Crystal record: Ni4Mn3Fe (I4/mmm)

This crystal was built from NiFe (P4/mmm) by replacing 75% of the Fe by Mn in an ordered pattern.

The geometry is from PBEsol (VASP, 500 eV cutoff) under symmetry constraints. Single-point runs followed with the hybrid HSE06 (our DFT code).

Computing times, on virtual CPUs of a shared AMD EPYC server
Method | k-points | One run
PBEsol (VASP) | 11×11×11 | not given
mBEEF (VASP) | 11×11×11 | not given
r2SCAN+rVV10 (our DFT code) | 11×11×11 | 70 s on 2 CPUs
HSE06 (our DFT code) | 9×9×9 | 61 s on 16 CPUs
PBEsol+DMFT (w2dynamics) | 12×12×12 | not given
One run is the wall time to compute the 8-atom cell from scratch, at fixed geometry with those k-points, plus any analysis of its bands, orbitals and charges, which differs between methods. DMFT's k-points and times are for primitive cells, which can have fewer atoms, and one run covers its bands and all the iterations of its loop.

The formation energy's elemental references include antiferromagnetic fcc Mn. The anisotropy is the energy with the spins across an axis, as a mean over such directions, less that with them along it. Here that axis is the crystal's main axis of symmetry. It is the spin-orbit part alone, with no dipolar or shape energy, for a perfectly ordered crystal at 0 K, from the magnetic force theorem on a finer k-mesh than the one listed (in the first method, 19×19×19). In tests on 17 metals, PBEsol gave the measured sign for 16, but came within a factor of two for only 10. HSE06 tends to make a metal's bands too wide and its moments too large, so a GGA is often nearer to measurement. The spins were started parallel, and another order may lie lower.

The crystal is tetragonal, I4/mmm (No. 139), with a = 5.356 Å, c = 6.442 Å. Its sites are Mn 4c (0, 1/2, 0), 2b (0, 0, 1/2); Fe 2a (0, 0, 0); Ni 8f (1/4, 1/4, 1/4).

At 0 K, PBEsol in our DFT code finds no imaginary vibration at the zone centre, though the machine-learned potential PET-OMat-S finds a vibration that is very soft or unstable. In PBEsol it is unstable against its elements.

Method | Formation energy (eV/atom) | Spin moment per atom (μB) | Volume per atom (Å³) | Magnetocrystalline anisotropy (positive for an easy axis), in meV/atom
PBEsol | 0.059 | 1.99 | 11.55 | 0.010
HSE06 | n/a | 2.27 | n/a | n/a

It has no band gap in PBEsol, and the states at the Fermi level are mainly Ni d, Mn d and Fe d. It has none in HSE06 either. r2SCAN+rVV10 in our DFT code disagrees on the formation energy, giving −0.219 eV/atom. LDA in our DFT code has no result, as it relaxes the crystal to another structure. Dynamical mean-field theory (PBEsol+DMFT in w2dynamics; U = 6.6 eV and J = 0.82 eV on Fe d; U = 6 eV and J = 0.76 eV on Mn d; U = 8.5 eV and J = 0.93 eV on Ni d) describes the paramagnet at 600 K. Such results depend on U and J. The paramagnet is a bad metal, in which d electrons of Mn and Fe scatter too strongly to form quasiparticles, so it has no mass enhancement. It has unscreened d moments of up to 3.5 μB.